Relaxed structures: InGaAlP3

Films of InGaAlP3 with (010) faces were cut to different thicknesses. Each has the bulk's composition, and bare surfaces. Indices refer to the conventional cell of the ordered crystal (Imm2). On the tetragonal axes of the simpler crystal in which Al and Ga aren't told apart, (010) is of the type {100}. The in-plane lattice was held at the bulk's, and all atoms relaxed.

The (010) surface of InGaAlP3 (Imm2), 4.0 Å film, relaxed in PBE (VASP):
12
Lattice="16.9964 0 0 0 3.9894 0 0 0 14.9966" pbc="T T F"
P 12.481 0 5.769
P 2.035 0 6.227
In 13.763 1.995 6.563
P 7.388 0 7.131
Ga 16.913 0 7.127
Al 2.66 1.995 7.336
Al 11.158 0 7.66
Ga 8.414 1.995 7.87
P 15.886 1.995 7.865
In 5.264 0 8.434
P 10.533 1.995 8.769
P 3.982 1.995 9.228

The (010) surface of InGaAlP3 (Imm2), 6.0 Å film, relaxed in PBE (VASP):
18
Lattice="16.9964 0 0 0 3.9894 0 0 0 16.9932" pbc="T T F"
P 7.238 0 6.224
P 1.44 0 6.339
P 12.535 0 6.315
In 13.953 1.995 6.811
Al 2.568 1.995 6.885
Ga 8.362 1.995 6.854
Ga 0.305 0 8.497
In 5.929 0 8.497
Al 11.483 0 8.497
P 4.303 1.995 8.497
P 10.098 1.995 8.497
P 15.91 1.995 8.497
Al 2.568 1.995 10.108
Ga 8.362 1.995 10.139
In 13.953 1.995 10.182
P 1.44 0 10.654
P 12.535 0 10.679
P 7.238 0 10.77

The (010) surface of InGaAlP3 (Imm2), 8.0 Å film, relaxed in PBE (VASP):
24
Lattice="16.9964 0 0 0 3.9894 0 0 0 18.9898" pbc="T T F"
P 7.281 0 6.221
P 1.469 0 6.322
P 12.471 0 6.29
In 13.837 1.995 6.921
Al 2.528 1.995 6.998
Ga 8.343 1.995 6.968
Ga 0.193 0 8.344
In 5.843 0 8.358
Al 11.386 0 8.4
P 15.836 1.995 8.467
P 4.254 1.995 8.58
P 10.039 1.995 8.603
P 1.541 0 10.387
P 12.753 0 10.41
P 7.338 0 10.523
Al 2.887 1.995 10.59
Ga 8.691 1.995 10.646
In 14.341 1.995 10.632
Al 11.027 0 11.992
Ga 16.841 0 12.022
In 5.338 0 12.068
P 3.973 1.995 12.7
P 9.967 1.995 12.667
P 15.779 1.995 12.769
